Monoclinic Na4RuPtSb4 from first principles

The starting structure is that of Cs2PtSb2 (Cmcm), with half of the Pt replaced by Ru and Cs replaced by Na in one ordered arrangement.

Method
Structure relaxed by r2SCAN in the program VASP. Relaxed separately: PBE (GPAW), the machine-learned potential MACE-MPA-0 and BLYP (VASP).

Computing times, on virtual CPUs of a shared server
Method | k-points | One run
r2SCAN (VASP) | 5×5×5 | not given
r2SCAN (GPAW) | 5×5×5 | 4.2 min on 8 CPUs
PBE (GPAW) | 5×5×5 | 3.3 min on 8 CPUs
BLYP (VASP) | 5×5×5 | not given
r2SCAN+rVV10 (VASP) | 5×5×5 | not given
MACE-MPA-0 | n/a | under 1 s on 1 CPU
One run is the wall time to compute the 10-atom cell from scratch, at fixed geometry with those k-points, plus any analysis of its bands, orbitals and charges, which differs between methods.

The density of states is a broadened average over interpolated bands, and can be 20% or more from the value at the Fermi level itself. The k-mesh alone can make changes of about 3% in the density of states, so its trend here is hardly resolved.

Properties
Property | Method and value
Formation energy (eV/atom) | r2SCAN gives −0.343, PBE gives −0.253, MACE-MPA-0 gives −0.243, BLYP gives −0.326
Volume per atom (Å³) | r2SCAN gives 25.29, PBE gives 25.84, MACE-MPA-0 gives 25.78, BLYP gives 27.71
Bulk modulus (GPa) | MACE-MPA-0 gives 30
Density of states at E_F (states/eV per atom) | r2SCAN gives 0.35, PBE gives 0.40, BLYP gives 0.46
Shear modulus (GPa) | MACE-MPA-0 gives 11
Debye temperature from elasticity (K) | MACE-MPA-0 gives 159
Highest phonon at Γ (cm⁻¹) | MACE-MPA-0 gives 188

It has no band gap in r2SCAN, and the states at the Fermi level are mainly Ru d.

Stability
At 0 K, local-orbital PBE in the program SIESTA finds no imaginary vibration at the zone centre.

Structure
Monoclinic, C2/m (No. 12), with a = 14.190 Å, b = 6.243 Å, c = 5.717 Å, β = 93.2°
Na 4i (0.5856, 0, 0.263), 4i (0.1893, 0, 0.288)
Ru 2a (0, 0, 0)
Sb 8j (0.3872, 0.245, 0.226)
Pt 2c (0, 0, 1/2)